Relaxed structures: Cs2O

Films of Cs2O with (001) faces were cut to different thicknesses. Each has the bulk's composition, and bare surfaces. The in-plane lattice was held at the bulk's, and all atoms relaxed.

Cs2O (Pnnm), relaxed in r2SCAN+D3(BJ)-ATM (our DFT code):
{"group": "Pnnm", "cell": {"a": 6.279, "b": 7.149, "c": 4.289}, "sites": [["Cs", "4g", 0.0863, 0.7546, 0.5], ["O", "2a", 0, 0, 0]]}

Cs2O (Pnnm), relaxed in PBEsol+D3 (SIESTA) (doubtful: it relaxed to a cell whose proportions differ from the given one's by over 8%):
{"group": "Pnnm", "cell": {"a": 5.858, "b": 6.958, "c": 4.325}, "sites": [["Cs", "4g", 0.0805, 0.7517, 0.5], ["O", "2a", 0, 0, 0]]}

The (001) surface of Cs2O (Pnnm), 4.2 Å film, relaxed in PBEsol (our DFT code):
6
Lattice="6.3781 0 0 0 7.0636 0 0 0 15.1012" pbc="T T F"
Cs 4.784 1.766 6.212
Cs 1.594 5.297 6.212
O 0 0 7.551
O 3.189 3.532 7.551
Cs 1.595 1.766 8.889
Cs 4.783 5.298 8.889

The (001) surface of Cs2O (Pnnm), 4.2 Å film, relaxed in PBEsol+D3 (SIESTA):
6
Lattice="5.8615 0 0 0 6.944 0 0 0 15.1012" pbc="T T F"
Cs 4.396 1.736 6.119
Cs 1.465 5.208 6.119
O 0 0 7.551
O 2.931 3.472 7.551
Cs 1.465 1.736 8.982
Cs 4.396 5.208 8.982

The (001) surface of Cs2O (Pnnm), 6.3 Å film, relaxed in PBEsol (our DFT code):
9
Lattice="6.3781 0 0 0 7.0636 0 0 0 17.2024" pbc="T T F"
Cs 5.151 1.802 6.313
Cs 1.227 5.262 6.313
O 3.189 3.532 6.698
O 0 0 8.601
Cs 2.28 1.717 8.601
Cs 4.098 5.347 8.601
O 3.189 3.532 10.505
Cs 5.151 1.802 10.889
Cs 1.227 5.262 10.889

The (001) surface of Cs2O (Pnnm), 6.3 Å film, relaxed in PBEsol+D3 (SIESTA):
9
Lattice="5.8615 0 0 0 6.944 0 0 0 17.2024" pbc="T T F"
Cs 4.902 1.782 6.246
Cs 0.959 5.162 6.246
O 2.931 3.472 6.616
O 0 0 8.601
Cs 2.237 1.681 8.601
Cs 3.625 5.263 8.601
O 2.931 3.472 10.587
Cs 4.902 1.782 10.957
Cs 0.959 5.162 10.957

The (001) surface of Cs2O (Pnnm), 8.4 Å film, relaxed in PBEsol (our DFT code):
12
Lattice="6.3781 0 0 0 7.0636 0 0 0 19.3035" pbc="T T F"
Cs 4.806 1.792 5.795
Cs 1.572 5.272 5.795
O 0 0 7.132
O 3.189 3.532 7.15
Cs 1.63 1.724 8.473
Cs 4.748 5.339 8.473
Cs 4.819 1.808 10.831
Cs 1.559 5.256 10.831
O 0 0 12.154
O 3.189 3.532 12.172
Cs 1.617 1.74 13.509
Cs 4.761 5.324 13.509

The (001) surface of Cs2O (Pnnm), 10.5 Å film, relaxed in PBEsol (our DFT code):
15
Lattice="6.3781 0 0 0 7.0636 0 0 0 21.4047" pbc="T T F"
Cs 5.238 1.775 6.329
Cs 1.14 5.289 6.329
O 3.189 3.532 6.799
O 0 0 8.396
Cs 2.425 1.763 8.665
Cs 3.954 5.301 8.665
Cs 5.606 1.634 10.702
O 3.189 3.532 10.702
Cs 0.772 5.43 10.702
Cs 2.425 1.763 12.74
Cs 3.954 5.301 12.74
O 0 0 13.009
O 3.189 3.532 14.605
Cs 5.238 1.775 15.076
Cs 1.14 5.289 15.076

The (001) surface of Cs2O (Pnnm), 10.5 Å film, relaxed in r2SCAN+D3(BJ)-ATM (our DFT code):
15
Lattice="6.2838 0 0 0 7.1337 0 0 0 21.4047" pbc="T T F"
Cs 5.226 1.812 6.209
Cs 1.057 5.322 6.209
O 3.142 3.567 6.662
O 0 0 8.343
Cs 2.403 1.778 8.594
Cs 3.88 5.356 8.594
Cs 5.543 1.685 10.702
O 3.142 3.567 10.702
Cs 0.741 5.449 10.702
Cs 2.403 1.778 12.81
Cs 3.88 5.356 12.81
O 0 0 13.062
O 3.142 3.567 14.743
Cs 5.226 1.812 15.196
Cs 1.057 5.322 15.196

The (001) surface of Cs2O (Pnnm), 10.5 Å film, relaxed in PBEsol+D3 (SIESTA):
15
Lattice="5.8615 0 0 0 6.944 0 0 0 21.4047" pbc="T T F"
Cs 4.961 1.771 6.161
Cs 0.901 5.173 6.161
O 2.931 3.472 6.651
O 0 0 8.281
Cs 2.326 1.706 8.577
Cs 3.536 5.238 8.577
Cs 5.244 1.678 10.702
O 2.931 3.472 10.702
Cs 0.618 5.266 10.702
Cs 2.326 1.706 12.827
Cs 3.536 5.238 12.827
O 0 0 13.124
O 2.931 3.472 14.753
Cs 4.961 1.771 15.244
Cs 0.901 5.173 15.244
